Relaxed structures: In3PAs2

In In3PAs2, every In atom was replaced by Al or Ga. Each began in the structure of In3PAs2, and the atoms and the lattice relaxed within its symmetry.

In3PAs2 (P-3m1), relaxed in PBEsol+D3 (GPAW):
{"group": "P-3m1", "cell": {"a": 3.906, "c": 9.665}, "sites": [["As", "2d", "1/3", "2/3", 0.6693], ["In", "1b", 0, 0, 0.5], ["In", "2d", "1/3", "2/3", 0.1569], ["P", "1a", 0, 0, 0]]}

In3PAs2 (P-3m1), relaxed in rMS-RPBEl (VASP):
{"group": "P-3m1", "cell": {"a": 3.975, "c": 9.822}, "sites": [["As", "2d", "1/3", "2/3", 0.6686], ["In", "1b", 0, 0, 0.5], ["In", "2d", "1/3", "2/3", 0.1573], ["P", "1a", 0, 0, 0]]}

In3PAs2 (P-3m1), relaxed in HSE06 (VASP):
{"group": "P-3m1", "cell": {"a": 3.923, "c": 9.915}, "sites": [["As", "2d", "1/3", "2/3", 0.6686], ["In", "1b", 0, 0, 0.5], ["In", "2d", "1/3", "2/3", 0.156], ["P", "1a", 0, 0, 0]]}

In3PAs2 (P-3m1), relaxed in vdW-DF (SIESTA):
{"group": "P-3m1", "cell": {"a": 4.11, "c": 10.186}, "sites": [["As", "2d", "1/3", "2/3", 0.6684], ["In", "1b", 0, 0, 0.5], ["In", "2d", "1/3", "2/3", 0.1561], ["P", "1a", 0, 0, 0]]}

Al3PAs2 (P-3m1), relaxed in PBEsol (VASP):
{"group": "P-3m1", "cell": {"a": 3.638, "c": 9.101}, "sites": [["Al", "1b", 0, 0, 0.5], ["Al", "2d", "1/3", "2/3", 0.1549], ["As", "2d", "1/3", "2/3", 0.6699], ["P", "1a", 0, 0, 0]]}

Al3PAs2 (P-3m1), relaxed in PBEsol+D3 (GPAW):
{"group": "P-3m1", "cell": {"a": 3.623, "c": 9.039}, "sites": [["Al", "1b", 0, 0, 0.5], ["Al", "2d", "1/3", "2/3", 0.1552], ["As", "2d", "1/3", "2/3", 0.6699], ["P", "1a", 0, 0, 0]]}

Al3PAs2 (P-3m1), relaxed in rMS-RPBEl (VASP):
{"group": "P-3m1", "cell": {"a": 3.657, "c": 9.143}, "sites": [["Al", "1b", 0, 0, 0.5], ["Al", "2d", "1/3", "2/3", 0.1552], ["As", "2d", "1/3", "2/3", 0.6696], ["P", "1a", 0, 0, 0]]}

Al3PAs2 (P-3m1), relaxed in HSE06 (VASP):
{"group": "P-3m1", "cell": {"a": 3.636, "c": 9.079}, "sites": [["Al", "1b", 0, 0, 0.5], ["Al", "2d", "1/3", "2/3", 0.1559], ["As", "2d", "1/3", "2/3", 0.6695], ["P", "1a", 0, 0, 0]]}

Al3PAs2 (P-3m1), relaxed in vdW-DF (SIESTA):
{"group": "P-3m1", "cell": {"a": 3.743, "c": 9.377}, "sites": [["Al", "1b", 0, 0, 0.5], ["Al", "2d", "1/3", "2/3", 0.1538], ["As", "2d", "1/3", "2/3", 0.6697], ["P", "1a", 0, 0, 0]]}

Ga3PAs2 (P-3m1), relaxed in r2SCAN (VASP):
{"group": "P-3m1", "cell": {"a": 3.692, "c": 9.235}, "sites": [["As", "2d", "1/3", "2/3", 0.6685], ["Ga", "1b", 0, 0, 0.5], ["Ga", "2d", "1/3", "2/3", 0.1532], ["P", "1a", 0, 0, 0]]}

Ga3PAs2 (P-3m1), relaxed in PBEsol (VASP):
{"group": "P-3m1", "cell": {"a": 3.658, "c": 9.28}, "sites": [["As", "2d", "1/3", "2/3", 0.6691], ["Ga", "1b", 0, 0, 0.5], ["Ga", "2d", "1/3", "2/3", 0.1518], ["P", "1a", 0, 0, 0]]}

Ga3PAs2 (P-3m1), relaxed in PBEsol+D3 (GPAW):
{"group": "P-3m1", "cell": {"a": 3.652, "c": 9.226}, "sites": [["As", "2d", "1/3", "2/3", 0.6694], ["Ga", "1b", 0, 0, 0.5], ["Ga", "2d", "1/3", "2/3", 0.153], ["P", "1a", 0, 0, 0]]}

Ga3PAs2 (P-3m1), relaxed in HSE06 (VASP):
{"group": "P-3m1", "cell": {"a": 3.692, "c": 9.214}, "sites": [["As", "2d", "1/3", "2/3", 0.6675], ["Ga", "1b", 0, 0, 0.5], ["Ga", "2d", "1/3", "2/3", 0.1529], ["P", "1a", 0, 0, 0]]}

Ga3PAs2 (P-3m1), relaxed in vdW-DF (SIESTA):
{"group": "P-3m1", "cell": {"a": 3.828, "c": 9.749}, "sites": [["As", "2d", "1/3", "2/3", 0.6676], ["Ga", "1b", 0, 0, 0.5], ["Ga", "2d", "1/3", "2/3", 0.1498], ["P", "1a", 0, 0, 0]]}

Ga3PAs2 (P-3m1), held on the lattice of In3PAs2, relaxed in r2SCAN (VASP):
{"group": "P-3m1", "cell": {"a": 3.965, "c": 9.79}, "sites": [["As", "2d", "1/3", "2/3", 0.6598], ["Ga", "1b", 0, 0, 0.5], ["Ga", "2d", "1/3", "2/3", 0.1474], ["P", "1a", 0, 0, 0]]}

Ga3PAs2 (P-3m1), held on the lattice of In3PAs2, relaxed in PBEsol (VASP):
{"group": "P-3m1", "cell": {"a": 3.941, "c": 9.74}, "sites": [["As", "2d", "1/3", "2/3", 0.6609], ["Ga", "1b", 0, 0, 0.5], ["Ga", "2d", "1/3", "2/3", 0.1475], ["P", "1a", 0, 0, 0]]}

Ga3PAs2 (P-3m1), held on the lattice of In3PAs2, relaxed in PBEsol+D3 (GPAW):
{"group": "P-3m1", "cell": {"a": 3.906, "c": 9.671}, "sites": [["As", "2d", "1/3", "2/3", 0.6651], ["Ga", "1b", 0, 0, 0.5], ["Ga", "2d", "1/3", "2/3", 0.149], ["P", "1a", 0, 0, 0]]}

Ga3PAs2 (P-3m1), held on the lattice of In3PAs2, relaxed in rMS-RPBEl (VASP):
{"group": "P-3m1", "cell": {"a": 3.974, "c": 9.824}, "sites": [["As", "2d", "1/3", "2/3", 0.6576], ["Ga", "1b", 0, 0, 0.5], ["Ga", "2d", "1/3", "2/3", 0.1479], ["P", "1a", 0, 0, 0]]}

Ga3PAs2 (P-3m1), held on the lattice of In3PAs2, relaxed in HSE06 (VASP):
{"group": "P-3m1", "cell": {"a": 3.924, "c": 9.917}, "sites": [["As", "2d", "1/3", "2/3", 0.6581], ["Ga", "1b", 0, 0, 0.5], ["Ga", "2d", "1/3", "2/3", 0.1462], ["P", "1a", 0, 0, 0]]}

Ga3PAs2 (P-3m1), held on the lattice of In3PAs2, relaxed in vdW-DF (SIESTA):
{"group": "P-3m1", "cell": {"a": 4.11, "c": 10.186}, "sites": [["As", "2d", "1/3", "2/3", 0.6471], ["Ga", "1b", 0, 0, 0.5], ["Ga", "2d", "1/3", "2/3", 0.1416], ["P", "1a", 0, 0, 0]]}
